Computed properties of TiNbS4 (I41/a)

TiNbS4 was built from HfZrO4 (R-3m; itself made from ZrO2 by substitution) by replacing Hf by Ti, then replacing Zr by Ta, then replacing Ta by Nb, then replacing O by S, then relaxing it anew from a structure of space group I41/a.

PBEsol: plane-wave DFT (VASP), gave the structure
PET-OMat-S: machine-learned potential, relaxed for itself

Computing times, on virtual CPUs of a shared server
Method | k-points | One run
PBEsol (VASP) | 8×8×8 | 5.3 min on 12 CPUs
PET-OMat-S | n/a | under 1 s on 1 CPU
One run is the wall time to compute the 12-atom cell from scratch, at fixed geometry with those k-points, plus any analysis of its bands, orbitals and charges, which differs between methods.

A machine-learned potential finds that this structure, once disturbed, distorts and gains at least 117 meV per atom. The density of states is a broadened average over interpolated bands, and can be 20% or more from the value at the Fermi level itself. The orbitals' densities at the program's own Fermi level add up to more than the PBEsol density of states. Two such values in three are over 10% too low, and some by half. The formation energy's elemental references include the S8 molecule. The spins were started parallel, and another order may lie lower.

The crystal is tetragonal (I41/a). Its primitive cell in extended XYZ format, in Å:
12
Lattice="-2.9936 2.9936 6.1131 2.9936 -2.9936 6.1131 2.9936 2.9936 -6.1131" pbc="T T T"
S 1.08 4.249 -1.059
S 1.08 1.255 4.115
S 1.255 1.913 7.172
S 1.255 -1.08 8.111
S 1.739 1.08 1.059
S 1.739 4.074 1.998
S 1.913 1.739 -1.998
S 1.913 -1.255 5.054
Nb 0 0 6.113
Nb 2.994 0 3.057
Ti 0 0 0
Ti 0 2.994 3.057

Method | Formation energy (eV/atom) | Spin moment per atom (μB) | Volume per atom (Å³) | Density of states within 0.4 eV of E_F (states/eV per atom)
PBEsol | −0.918 | 0.15 | 18.26 | 0.53
PET-OMat-S | −0.826 | n/a | 19.08 | n/a

It has no band gap in PBEsol, and the states at the Fermi level are mainly Nb d and Ti d. In Quantum ESPRESSO, PBEsol converged to another spin state.

A sample of this composition has been made, with a cell that fits P-3m1 (Hotje et al., 2005).

At 0 K, PET-OMat-S finds it unstable against strain. In PBEsol another structure, of space group P21/c, lies 186 meV/atom lower.